Crystal record: SrMg4Ga2 (Cmmm)

The starting structure is a calculated one from the Alexandria database (agm003461869).

r2SCAN: meta-GGA DFT (our DFT code), gave the structure
PBEsol: plane-wave DFT (our DFT code), relaxed for itself
PET-OMAD-S: machine-learned potential, relaxed for itself

Computing times, on virtual CPUs of a shared AMD EPYC server
Method | k-points | One run
r2SCAN (our DFT code) | 8×8×8 | 77 s on 1 CPU
r2SCAN (VASP) | 8×8×8 | not given
PBEsol (our DFT code) | 8×8×8 | 46 s on 1 CPU
MS0 (VASP) | 8×8×8 | not given
r2SCAN+SOC (our DFT code) | 8×8×8 | 88 s on 2 CPUs
HSE06 (our DFT code) | 8×8×8 | 40 s on 12 CPUs
HISS (our DFT code) | 8×8×8 | 53 s on 12 CPUs
PET-OMAD-S | n/a | under 1 s on 1 CPU
One run is the wall time to compute the 7-atom cell from scratch, at fixed geometry with those k-points, plus any analysis of its bands, orbitals and charges, which differs between methods.

The density of states is a broadened average over interpolated bands, and can be 20% or more from the value at the Fermi level itself.

The crystal is orthorhombic (Cmmm). Its primitive cell in extended XYZ format, in Å:
7
Lattice="2.2788 -7.9994 0 2.2788 7.9994 0 0 0 4.5559" pbc="T T T"
Mg 2.279 -2.879 0
Mg 2.279 2.879 0
Mg 2.279 -5.129 2.278
Mg 2.279 5.129 2.278
Ga 2.279 -1.258 2.278
Ga 2.279 1.258 2.278
Sr 0 0 0

Property | Method and value
Formation energy (eV/atom) | r2SCAN gives −0.270, PBEsol gives −0.244, PET-OMAD-S gives −0.243
Volume per atom (Å³) | r2SCAN gives 23.73, PBEsol gives 23.35, PET-OMAD-S gives 23.35
Bulk modulus (GPa) | PBEsol gives 41, PET-OMAD-S gives 39
Density of states at E_F (states/eV per atom) | r2SCAN gives 0.39, PBEsol gives 0.42
Shear modulus (GPa) | PBEsol gives 27, PET-OMAD-S gives 24
Debye temperature from elasticity (K) | PBEsol gives 332, PET-OMAD-S gives 311
Highest phonon at Γ (cm⁻¹) | PBEsol gives 253, PET-OMAD-S gives 252

It has no band gap in r2SCAN, and the states at the Fermi level are mainly Ga p and Mg p. It has none in HSE06 or HISS either.

At 0 K, PBEsol finds no imaginary vibration at the zone centre.